Relaxed structures: LiNbO3

Shear strain was applied to LiNbO3 between [001] and [110]. The strain is the decrease of the right angle between them, in hundredths of a radian. Only the atoms relaxed in the strained cells.

LiNbO3 (P4mm), +1.12% shear strain between [001] and [110], relaxed in PBEsol (VASP):
{"group": "Cm", "cell": {"a": 5.512, "b": 5.511, "c": 4.076, "beta": 90.64}, "sites": [["Li", "2a", 0.4973, 0, 0.719], ["Nb", "2a", 0.0001, 0, 0.9863], ["O", "2a", 0.0019, 0, 0.4259], ["O", "4b", 0.2504, 0.25, 0.9018]]}

LiNbO3 (P4mm), +2.25% shear strain between [001] and [110], relaxed in PBEsol (VASP):
{"group": "Cm", "cell": {"a": 5.512, "b": 5.511, "c": 4.076, "beta": 91.29}, "sites": [["Li", "2a", 0.4946, 0, 0.7188], ["Nb", "2a", 0.0002, 0, 0.9863], ["O", "2a", 0.0038, 0, 0.4259], ["O", "4b", 0.2507, 0.25, 0.9019]]}

LiNbO3 (P4mm), +3.38% shear strain between [001] and [110], relaxed in PBEsol (VASP):
{"group": "Cm", "cell": {"a": 5.512, "b": 5.511, "c": 4.076, "beta": 91.94}, "sites": [["Li", "2a", 0.4919, 0, 0.7185], ["Nb", "2a", 0.0003, 0, 0.9863], ["O", "2a", 0.0057, 0, 0.426], ["O", "4b", 0.251, 0.2501, 0.902]]}
